Relaxed structures: InAlSe2

Films of InAlSe2 were cut with (010), (100) or (110) faces. Each has the bulk's composition, and bare surfaces. Indices refer to the conventional cell of the ordered crystal (P-1). The in-plane lattice was held at the bulk's, and all atoms relaxed.

The (100) surface of InAlSe2 (P-1), 14.8 Å film, relaxed in PBEsol:
24
Lattice="6.2917 0 0 -1.688 6.6441 0 0 0 26.105" pbc="T T F"
Se 2.964 1.304 6.311
In 2.77 4.224 7.043
Al 4.979 1.702 7.264
Se -0.321 3.821 7.364
Se 5.987 0.421 8.941
In 1.058 6.486 8.913
Al 0.418 2.698 9.397
Se 2.796 2.838 9.75
Se -0.38 3.66 11.439
Al 2.017 3.808 11.814
In 1.346 0.043 12.077
Se 2.682 6.071 12.267
Se 2.649 2.683 13.838
In 5.673 2.067 14.028
Al 3.314 4.946 14.291
Se -0.581 5.094 14.666
Se 2.535 5.915 16.355
Al -1.378 6.056 16.708
Se 1.033 1.689 17.164
In 4.273 2.268 17.192
Se -0.639 4.933 18.741
Al 2.04 0.407 18.841
In 2.561 4.53 19.062
Se 4.055 0.806 19.794

The (110) surface of InAlSe2 (P-1), 14.1 Å film, relaxed in PBEsol:
40
Lattice="10.6703 0.0006 0 -0.0923 6.8546 0 0 0 26.0305" pbc="T T F"
Se 7.981 2.366 6.473
Se 4.372 0.584 7.239
Al 6.64 0.598 7.156
Se 0.863 0.698 7.289
In 10.555 4.689 7.483
In 5.127 3.541 7.586
Al 9.316 1.138 8.043
Se 7.922 5.94 8.306
Se 2.506 3.8 9.336
Al 1.292 1.706 9.409
In 4.881 6.093 9.793
Se 6.059 2.156 10.16
Se 9.718 2.196 10.179
In 10.519 5.145 10.631
Al 3.803 2.557 10.928
Se 2.528 0.526 11.101
Se 7.804 5.337 12.143
Al 6.559 3.281 12.204
In 10.395 0.783 12.861
Se 0.61 3.675 13.036
Se 4.286 3.708 12.994
In 5.171 6.6 13.17
Al 9.007 4.102 13.826
Se 7.762 2.046 13.888
Se 2.46 0.002 14.93
Al 1.093 4.825 15.103
In 5.047 2.238 15.399
Se 5.848 5.187 15.851
Se 9.507 5.227 15.871
In 0.015 1.289 16.237
Al 3.604 5.677 16.621
Se 2.39 3.583 16.695
Se 7.644 1.443 17.725
Al 6.251 6.245 17.987
In 10.439 3.842 18.445
In 5.011 2.694 18.548
Se 4.033 6.684 18.742
Se 0.524 6.799 18.791
Al 8.926 6.785 18.874
Se 7.585 5.017 19.557
